Crystal record: Pr3Fe8B6 (Fmmm)

The starting structure is that of Sr3Rh8B6 (Fmmm), with Sr replaced by Pr, and Rh replaced by Fe.

VASP relaxed the atoms and the lattice in PBE, with PBE PAW potentials (B, Fe_pv, Pr_3), a 520 eV cutoff, Gaussian smearing of 0.1 eV and 6×6×6 k-points along the computed cell's own vectors. The spins are collinear and spin–orbit coupling is left out, so no moment has an orbital part. An atom's moment is the part within a sphere round it, so the atoms' moments needn't add up to the cell's. In a test, such moments on V to Ni lay typically 0.2 to 0.4 μB from measured ordered moments. In a test, a search of spin orders like the one below ended with antiparallel spins for three in four known antiferromagnets, and with parallel ones for seven in eight ferromagnets.

Computing times, on virtual CPUs of a shared server
Method | k-points | Work | Runs | Total CPU time
PBE (VASP) | 6×6×6 | 1 cell of 17 atoms, relaxed | 9 | 7.2 h
A total includes any relaxation, mostly from another method's geometry, and further runs for band edges, spin states, other properties or references, whose cells and meshes can differ.

The 4f electrons of Pr are frozen in the core, as in Pr³⁺, so no computed moment includes theirs. By Hund's rules the free ion has 3.2 μB, from spin and orbit together, and a crystal's field can lower that. The PBE formation energy is against the pure elements, each relaxed by the same method, and has no fitted corrections. In a test on known compounds, such values lay typically 0.05 eV per atom from measured enthalpies, and over 0.18 in one case of ten. It doesn't show whether the crystal is stable against other compounds.

The crystal is orthorhombic (Fmmm). Its 17-atom cell in fractional coordinates:
a, b, c = 5.135, 5.388, 8.805 Å; α, β, γ = 82.01°, 106.96°, 118.46°
B 0.9892 0.3228 0.6556
B 0.0108 0.6772 0.3444
B 0.1625 0.325 0
B 0.6664 0.6772 0.6556
B 0.3336 0.3228 0.3444
B 0.8375 0.675 0
Fe 0.4132 0.5 0.8264
Fe 0.9144 0 0.8289
Fe 0.9132 0.5 0.8264
Fe 0.75 0.5 0.5
Fe 0.0868 0.5 0.1736
Fe 0.5868 0.5 0.1736
Fe 0.25 0.5 0.5
Fe 0.0856 0 0.1711
Pr 0.3158 0 0.6315
Pr 0.5 0 0
Pr 0.6842 0 0.3685

Spin moments in μB, without the 4f electrons of Pr, in the same order of atoms:
PBE: −0.03 0.03 0.00 −0.03 0.03 0.00 1.38 0.69 1.38 0.00 −1.38 −1.38 0.00 −0.69 −0.07 0.00 0.07

Net spin moment of the 17-atom cell, without the 4f electrons of Pr: PBE gives 0.00 μB
Formation energy: PBE gives −0.262 eV/atom
Volume: PBE gives 12.05 Å³ per atom

In PBE the state given has antiparallel spins that cancel, and no gap or one of under 0.1 eV. Its spins started with sizes of 3 μB on some of the Fe. The crystal was first relaxed from a start with parallel spins, and two other patterns of signs were then tried at that geometry. The lower lay 2 meV per atom of Fe below the first state, so it was relaxed in its turn and is the one given. The first had parallel spins, with a net moment of 6.07 μB for this cell. So small a difference leaves the true order open. The relaxation kept the symmetry of the atoms and their starting spins. Any distortions of under 0.02 Å were then averaged out.